Relaxed structures: CuAlF4

In CuAlF4, every F atom was replaced by H, Cl or Br. Each began in the structure of CuAlF4, and the atoms and the lattice relaxed within its symmetry.

CuAlF4 (Cmmm), unstable to distortion according to a learned potential, relaxed in PBE+D3(BJ) (GPAW):
{"group": "Cmmm", "cell": {"a": 6.858, "b": 7.477, "c": 2.866}, "sites": [["Al", "2c", 0, 0.5, 0.5], ["Cu", "2a", 0, 0, 0], ["F", "4h", 0.2391, 0, 0.5], ["F", "4i", 0, 0.3383, 0]]}

CuAlCl4 (Cmmm), unstable to distortion according to a learned potential, relaxed in PBE+D3(BJ) (GPAW):
{"group": "Cmmm", "cell": {"a": 7.836, "b": 8.948, "c": 3.502}, "sites": [["Al", "2c", 0, 0.5, 0.5], ["Cl", "4h", 0.2059, 0, 0.5], ["Cl", "4i", 0, 0.3207, 0], ["Cu", "2a", 0, 0, 0]]}
